Relaxed structures: KYS2

Biaxial strain was applied to KYS2 in the (0001) plane. Positive strain is tensile. The atoms and the rest of the lattice relaxed, so that the only stress is the imposed one.

KYS2 (R-3m), relaxed in PBE:
{"group": "R-3m", "cell": {"a": 4.053, "c": 22.084}, "sites": [["K", "3b", 0, 0, 0.5], ["S", "6c", 0, 0, 0.2661], ["Y", "3a", 0, 0, 0]]}

KYS2 (R-3m), -3% biaxial strain in the (0001) plane, relaxed in PBE:
{"group": "R-3m", "cell": {"a": 3.931, "c": 22.493}, "sites": [["K", "3b", 0, 0, 0.5], ["S", "6c", 0, 0, 0.2652], ["Y", "3a", 0, 0, 0]]}

KYS2 (R-3m), -1.5% biaxial strain in the (0001) plane, relaxed in PBE:
{"group": "R-3m", "cell": {"a": 3.992, "c": 22.288}, "sites": [["K", "3b", 0, 0, 0.5], ["S", "6c", 0, 0, 0.2657], ["Y", "3a", 0, 0, 0]]}

KYS2 (R-3m), +1.5% biaxial strain in the (0001) plane, relaxed in PBE:
{"group": "R-3m", "cell": {"a": 4.113, "c": 21.878}, "sites": [["K", "3b", 0, 0, 0.5], ["S", "6c", 0, 0, 0.2666], ["Y", "3a", 0, 0, 0]]}

KYS2 (R-3m), +3% biaxial strain in the (0001) plane, relaxed in PBE:
{"group": "R-3m", "cell": {"a": 4.174, "c": 21.671}, "sites": [["K", "3b", 0, 0, 0.5], ["S", "6c", 0, 0, 0.2671], ["Y", "3a", 0, 0, 0]]}

KYS2 (R-3m), +3% biaxial strain in the (0001) plane, relaxed in r2SCAN:
{"group": "R-3m", "cell": {"a": 4.164, "c": 21.516}, "sites": [["K", "3b", 0, 0, 0.5], ["S", "6c", 0, 0, 0.2666], ["Y", "3a", 0, 0, 0]]}

KYS2 (R-3m), +3% biaxial strain in the (0001) plane, other dimensions held, relaxed in PBE:
{"group": "R-3m", "cell": {"a": 4.174, "c": 22.084}, "sites": [["K", "3b", 0, 0, 0.5], ["S", "6c", 0, 0, 0.2677], ["Y", "3a", 0, 0, 0]]}
